Crystal record: Ba2Sr2TiGeS8 (Pm)

Ba2Sr2TiGeS8 was derived from BaSrGeS4 (P21/m) by replacing 50% of the Ge by Pb in an ordered pattern, then replacing Pb by Ti.

VASP relaxed the cell in HSE06, with PBE PAW potentials (S, Ti_sv, Ge_d, Sr_sv, Ba_sv_GW), a 520 eV cutoff, Gaussian smearing of 0.02 eV, 25% exact exchange screened at 0.2 1/Å, and energies, forces and stresses corrected to twice the k-points along each axis by r2SCAN's change. A copy was also relaxed with r2SCAN (VASP).

Computing times, on virtual CPUs of a shared AMD EPYC server
Method | k-points | One run
HSE06 (VASP) | 2×2×2 | 8.7 min on 16 CPUs
r2SCAN (VASP) | 4×4×3 | 5 min on 8 CPUs
MS1 (VASP) | 4×4×3 | 10 min on 4 CPUs
ωB97X (VASP) | 2×2×2 | 7.2 min on 16 CPUs
One run is the wall time to compute the 14-atom cell from scratch, at fixed geometry with those k-points, plus any analysis of its bands, orbitals and charges, which differs between methods. Semilocal runs correct the energies, forces and stresses of HSE06 (VASP) for a coarse k-mesh, and a single run's time leaves them out.

The formation energy's elemental references include the S8 molecule. The HSE06 k-mesh is coarse, which can put its gap about 0.1 eV off.

The crystal is monoclinic, Pm (No. 6), with a = 6.835 Å, b = 6.786 Å, c = 8.608 Å, β = 108.2°. Its sites are S 1b (0.903, 1/2, 0.072), 1a (0.097, 0, 0.933), 1b (0.920, 1/2, 0.639), 1a (0.084, 0, 0.357), 2c (0.492, 0.251, 0.248), 2c (0.504, 0.247, 0.750); Ti 1b (0.724, 1/2, 0.807); Ge 1a (0.277, 0, 0.193); Sr 1b (0.280, 1/2, 0.950), 1a (0.723, 0, 0.051); Ba 1b (0.227, 1/2, 0.430), 1a (0.774, 0, 0.570).

Property | Method and value
Band gap (eV) | HSE06 gives 3.32, r2SCAN gives 2.53
Formation energy (eV/atom) | HSE06 gives −1.785, r2SCAN gives −1.900
Volume per atom (Å³) | HSE06 gives 27.09, r2SCAN gives 27.08

In HSE06 the valence edge is mainly S p; the conduction edge is mainly Ti d. ωB97X typically makes a semiconductor's gap 4.2 eV too wide. The hybrid ωB97X in the program VASP disagrees on the band gap, giving 7.94 eV. The machine-learned potential PET-OMAD-S+D3(BJ) disagrees on the volume per atom, giving 24.56 Å³.

At 0 K, the machine-learned potential PET-OMAD-S+D3(BJ) finds a vibration that is very soft or unstable.